Ca3MgMo4O16 (C2)

This crystal was derived from MgMoO4 (P2/c) by replacing 75% of the Mg by Ca in an ordered pattern.

VASP relaxed the cell in r2SCAN, with PBE PAW potentials (O, Mg, Ca_sv, Mo_sv), a 520 eV cutoff, Gaussian smearing of 0.02 eV. That geometry also served for the hybrid HSE06 (VASP). A copy was also relaxed with PBEsol (VASP).

Computing times, on virtual CPUs of a shared Intel Xeon server
Method | k-points | One run
r2SCAN (VASP) | 4×4×4 | 3.1 min on 8 CPUs
PBEsol (VASP) | 4×4×4 | 5.1 min on 2 CPUs
TM (VASP) | 4×4×4 | 6.7 min on 4 CPUs
MS2 (VASP) | 4×4×4 | 7.6 min on 4 CPUs
DD-RSH-CAM (VASP) | 2×2×2 | 7.9 min on 16 CPUs
HSE06 (VASP) | 2×2×2 | 7.3 min on 16 CPUs
One run is the wall time to compute the 24-atom cell from scratch, at fixed geometry with those k-points, plus any analysis of its bands, orbitals and charges, which differs between methods. One run of DD-RSH-CAM (VASP) leaves out the run for its permittivity.

data_Ca3MgMo4O16
_symmetry_space_group_name_H-M 'C2'
_symmetry_Int_Tables_number 5
_cell_length_a 10.073
_cell_length_b 11.514
_cell_length_c 7
_cell_angle_alpha 90
_cell_angle_beta 133.15
_cell_angle_gamma 90
loop_
_atom_site_label
_atom_site_fract_x
_atom_site_fract_y
_atom_site_fract_z
O1 0.315 0.3187 0.3929
O2 0.2091 0.3157 0.6613
O3 0.0542 0.4294 0.8681
O4 0.4626 0.4441 0.1651
O5 0.011 0.6605 0.2226
O6 0.0115 0.1768 0.2277
O7 0.2452 0.0705 0.7108
O8 0.2403 0.0878 0.2582
Ca1 0.2593 0.2667 0.0268
Ca2 0 0.4825 0.5
Mg1 0 0.9767 0.5
Mo1 0 0.5275 0
Mo2 0 0.0345 0
Mo3 0.2486 0.2192 0.5093

Property | Method and value
Band gap (eV) | r2SCAN gives 3.10, HSE06 gives 4.15, PBEsol gives 2.75
Formation energy (eV/atom) | r2SCAN gives −2.659, PBEsol gives −2.515
Volume per atom (Å³) | r2SCAN gives 12.34, PBEsol gives 12.21

In r2SCAN the gap is nearly direct in this ordered cell; the valence edge is mainly O p; the conduction edge is mainly Mo d. The hybrid DD-RSH-CAM in the program VASP disagrees on the band gap, giving 5.27 eV.

At 0 K, the machine-learned potential MACE-MPA-0 finds no imaginary vibration at the zone centre. Its r2SCAN energy of mixing from MgMoO4 and CaMoO4 in the P2/c structure is +40 meV/atom.